Relaxed structures: TaTe4

Films of TaTe4 were cut with (100) or (110) faces. Each has the bulk's composition, and bare surfaces. The in-plane lattice was held at the bulk's, and all atoms relaxed.

The (100) surface of TaTe4 (P4/mcc), 13.2 Å film, relaxed in PBE (GPAW):
20
Lattice="6.614 0 0 0 6.9113 0 0 0 23.8692" pbc="T T F"
Te 0.629 0 6.498
Te 5.985 3.456 6.498
Te 4.488 0 7.656
Te 2.126 3.456 7.656
Ta 0 1.728 8.693
Ta 0 5.183 8.693
Te 2.156 0 9.636
Te 4.458 3.456 9.636
Te 5.642 0 10.817
Te 0.972 3.456 10.817
Te 0.972 0 13.052
Te 5.642 3.456 13.052
Te 4.458 0 14.233
Te 2.156 3.456 14.233
Ta 0 1.728 15.177
Ta 0 5.183 15.177
Te 2.126 0 16.213
Te 4.488 3.456 16.213
Te 5.985 0 17.371
Te 0.629 3.456 17.371
